Relaxed structures: YZrZn2

In YZrZn2, one Y atom in 8 was replaced by Sc or La. All runs used one cell of 32 atoms, in which the atoms and the lattice relaxed.

YZrZn2 (Fm-3m), relaxed in PBEsol:
{"group": "Fm-3m", "cell": {"a": 6.8}, "sites": [["Y", "4a", 0, 0, 0], ["Zn", "8c", 0.25, 0.25, 0.25], ["Zr", "4b", 0, 0, 0.5]]}

YZrZn2 (Fm-3m), relaxed in r2SCAN+SOC:
{"group": "Fm-3m", "cell": {"a": 6.879}, "sites": [["Y", "4a", 0, 0, 0], ["Zn", "8c", 0.25, 0.25, 0.25], ["Zr", "4b", 0, 0, 0.5]]}

Sc substituting for Y in YZrZn2 (Fm-3m), 1 in 8, relaxed in r2SCAN:
{"group": "Fm-3m", "cell": {"a": 13.704}, "sites": [["Sc", "4a", 0, 0, 0], ["Y", "4b", 0, 0, 0.5], ["Y", "24d", 0, 0.25, 0.25], ["Zn", "32f", 0.1213, 0.1213, 0.1213], ["Zn", "32f", 0.124, 0.124, 0.376], ["Zr", "8c", 0.25, 0.25, 0.25], ["Zr", "24e", 0, 0, 0.2475]]}

Sc substituting for Y in YZrZn2 (Fm-3m), 1 in 8, relaxed in PBEsol:
{"group": "Fm-3m", "cell": {"a": 13.55}, "sites": [["Sc", "4a", 0, 0, 0], ["Y", "4b", 0, 0, 0.5], ["Y", "24d", 0, 0.25, 0.25], ["Zn", "32f", 0.1214, 0.1214, 0.1214], ["Zn", "32f", 0.1242, 0.1242, 0.3758], ["Zr", "8c", 0.25, 0.25, 0.25], ["Zr", "24e", 0, 0, 0.2481]]}

La substituting for Y in YZrZn2 (Fm-3m), 1 in 8, relaxed in r2SCAN:
{"group": "Fm-3m", "cell": {"a": 13.802}, "sites": [["La", "4a", 0, 0, 0], ["Y", "4b", 0, 0, 0.5], ["Y", "24d", 0, 0.25, 0.25], ["Zn", "32f", 0.1253, 0.1253, 0.3747], ["Zn", "32f", 0.1284, 0.1284, 0.1284], ["Zr", "8c", 0.25, 0.25, 0.25], ["Zr", "24e", 0, 0, 0.2501]]}

La substituting for Y in YZrZn2 (Fm-3m), 1 in 8, relaxed in PBEsol:
{"group": "Fm-3m", "cell": {"a": 13.638}, "sites": [["La", "4a", 0, 0, 0], ["Y", "4b", 0, 0, 0.5], ["Y", "24d", 0, 0.25, 0.25], ["Zn", "32f", 0.125, 0.125, 0.375], ["Zn", "32f", 0.1282, 0.1282, 0.1282], ["Zr", "8c", 0.25, 0.25, 0.25], ["Zr", "24e", 0, 0, 0.2495]]}

La substituting for Y in YZrZn2 (Fm-3m), 1 in 8, relaxed in r2SCAN+SOC:
{"group": "Fm-3m", "cell": {"a": 13.802}, "sites": [["La", "4a", 0, 0, 0], ["Y", "4b", 0, 0, 0.5], ["Y", "24d", 0, 0.25, 0.25], ["Zn", "32f", 0.1253, 0.1253, 0.3747], ["Zn", "32f", 0.1284, 0.1284, 0.1284], ["Zr", "8c", 0.25, 0.25, 0.25], ["Zr", "24e", 0, 0, 0.2502]]}
